Relaxed structures: CuGaTe2

In CuGaTe2, one Cu atom in 8 was replaced by Al, In or Sb. All runs used one cell of 32 atoms, in which the atoms and the lattice relaxed.

CuGaTe2 (I-42d), relaxed in LDA (CP2K):
{"group": "I-42d", "cell": {"a": 5.971, "c": 11.872}, "sites": [["Cu", "4a", 0, 0, 0], ["Ga", "4b", 0, 0, 0.5], ["Te", "8d", 0.2369, 0.75, 0.125]]}

Al substituting for Cu in CuGaTe2 (I-42d), 1 in 8, relaxed in r2SCAN (our DFT code):
{"group": "I-4", "cell": {"a": 8.638, "c": 24.137}, "sites": [["Al", "2b", 0, 0, 0.5], ["Cu", "2a", 0, 0, 0], ["Cu", "2c", 0, 0.5, 0.25], ["Cu", "2d", 0, 0.5, 0.75], ["Cu", "8g", 0.2463, 0.7481, 0.8739], ["Ga", "4e", 0, 0, 0.2485], ["Ga", "4f", 0, 0.5, 0.5031], ["Ga", "8g", 0.2418, 0.2536, 0.8722], ["Te", "8g", 0.0055, 0.7546, 0.4351], ["Te", "8g", 0.0067, 0.7604, 0.9365], ["Te", "8g", 0.0069, 0.2591, 0.1873], ["Te", "8g", 0.0091, 0.2564, 0.6892]]}

Al substituting for Cu in CuGaTe2 (I-42d), 1 in 8, relaxed in PBEsol (our DFT code):
{"group": "I-4", "cell": {"a": 8.57, "c": 24.006}, "sites": [["Al", "2b", 0, 0, 0.5], ["Cu", "2a", 0, 0, 0], ["Cu", "2c", 0, 0.5, 0.25], ["Cu", "2d", 0, 0.5, 0.75], ["Cu", "8g", 0.2475, 0.7482, 0.8741], ["Ga", "4e", 0, 0, 0.2487], ["Ga", "4f", 0, 0.5, 0.5044], ["Ga", "8g", 0.2416, 0.2528, 0.8718], ["Te", "8g", 0.0061, 0.7518, 0.4348], ["Te", "8g", 0.0088, 0.7632, 0.9364], ["Te", "8g", 0.0094, 0.2606, 0.1875], ["Te", "8g", 0.0111, 0.2581, 0.6891]]}

In substituting for Cu in CuGaTe2 (I-42d), 1 in 8, relaxed in r2SCAN (our DFT code):
{"group": "I-4", "cell": {"a": 8.646, "c": 24.406}, "sites": [["Cu", "2a", 0, 0, 0], ["Cu", "2c", 0, 0.5, 0.25], ["Cu", "2d", 0, 0.5, 0.75], ["Cu", "8g", 0.2424, 0.7523, 0.8729], ["Ga", "4e", 0, 0, 0.2526], ["Ga", "4f", 0, 0.5, 0.5045], ["Ga", "8g", 0.2399, 0.2464, 0.8705], ["In", "2b", 0, 0, 0.5], ["Te", "8g", 0.0043, 0.7305, 0.4298], ["Te", "8g", 0.0061, 0.7623, 0.9367], ["Te", "8g", 0.0083, 0.2585, 0.6875], ["Te", "8g", 0.009, 0.2532, 0.1905]]}

In substituting for Cu in CuGaTe2 (I-42d), 1 in 8, relaxed in PBEsol (our DFT code):
{"group": "I-4", "cell": {"a": 8.578, "c": 24.252}, "sites": [["Cu", "2a", 0, 0, 0], ["Cu", "2c", 0, 0.5, 0.25], ["Cu", "2d", 0, 0.5, 0.75], ["Cu", "8g", 0.243, 0.7522, 0.8731], ["Ga", "4e", 0, 0, 0.2523], ["Ga", "4f", 0, 0.5, 0.5052], ["Ga", "8g", 0.2396, 0.247, 0.8703], ["In", "2b", 0, 0, 0.5], ["Te", "8g", 0.0055, 0.7309, 0.4298], ["Te", "8g", 0.0078, 0.7645, 0.9366], ["Te", "8g", 0.0108, 0.2602, 0.6877], ["Te", "8g", 0.0109, 0.2554, 0.1904]]}

Sb substituting for Cu in CuGaTe2 (I-42d), 1 in 8, relaxed in r2SCAN (our DFT code):
{"group": "I-4", "cell": {"a": 8.651, "c": 24.528}, "sites": [["Cu", "2a", 0, 0, 0], ["Cu", "2c", 0, 0.5, 0.25], ["Cu", "2d", 0, 0.5, 0.75], ["Cu", "8g", 0.2357, 0.7528, 0.8715], ["Ga", "4e", 0, 0, 0.2541], ["Ga", "4f", 0, 0.5, 0.504], ["Ga", "8g", 0.2404, 0.2437, 0.8704], ["Sb", "2b", 0, 0, 0.5], ["Te", "8g", 0.004, 0.7619, 0.937], ["Te", "8g", 0.0059, 0.2602, 0.6869], ["Te", "8g", 0.0081, 0.7216, 0.4263], ["Te", "8g", 0.0094, 0.2511, 0.1917]]}

Sb substituting for Cu in CuGaTe2 (I-42d), 1 in 8, relaxed in PBEsol (our DFT code):
{"group": "I-4", "cell": {"a": 8.582, "c": 24.363}, "sites": [["Cu", "2a", 0, 0, 0], ["Cu", "2c", 0, 0.5, 0.25], ["Cu", "2d", 0, 0.5, 0.75], ["Cu", "8g", 0.2364, 0.7529, 0.8716], ["Ga", "4e", 0, 0, 0.2539], ["Ga", "4f", 0, 0.5, 0.5052], ["Ga", "8g", 0.2406, 0.2442, 0.8702], ["Sb", "2b", 0, 0, 0.5], ["Te", "8g", 0.0057, 0.7646, 0.9367], ["Te", "8g", 0.0081, 0.2619, 0.6871], ["Te", "8g", 0.0095, 0.7208, 0.4265], ["Te", "8g", 0.0109, 0.2535, 0.1915]]}

Sb substituting for Cu in CuGaTe2 (I-42d), 1 in 8, relaxed in HSE06 (our DFT code):
{"group": "I-4", "cell": {"a": 8.656, "c": 24.645}, "sites": [["Cu", "2a", 0, 0, 0], ["Cu", "2c", 0, 0.5, 0.25], ["Cu", "2d", 0, 0.5, 0.75], ["Cu", "8g", 0.2329, 0.7514, 0.8714], ["Ga", "4e", 0, 0, 0.2541], ["Ga", "4f", 0, 0.5, 0.5024], ["Ga", "8g", 0.2424, 0.2426, 0.8709], ["Sb", "2b", 0, 0, 0.5], ["Te", "8g", 0.0011, 0.2577, 0.6867], ["Te", "8g", 0.0011, 0.2423, 0.9373], ["Te", "8g", 0.0064, 0.2486, 0.1915], ["Te", "8g", 0.0065, 0.7202, 0.4257]]}

Sb substituting for Cu in CuGaTe2 (I-42d), 1 in 8, relaxed in LDA (CP2K):
{"group": "I-4", "cell": {"a": 8.552, "c": 24.241}, "sites": [["Cu", "2a", 0, 0, 0], ["Cu", "2c", 0, 0.5, 0.25], ["Cu", "2d", 0, 0.5, 0.75], ["Cu", "8g", 0.2365, 0.7527, 0.8715], ["Ga", "4e", 0, 0, 0.2538], ["Ga", "4f", 0, 0.5, 0.505], ["Ga", "8g", 0.2408, 0.2444, 0.8705], ["Sb", "2b", 0, 0, 0.5], ["Te", "8g", 0.0055, 0.7638, 0.9368], ["Te", "8g", 0.0073, 0.2612, 0.6871], ["Te", "8g", 0.0093, 0.7204, 0.4265], ["Te", "8g", 0.01, 0.2529, 0.1915]]}
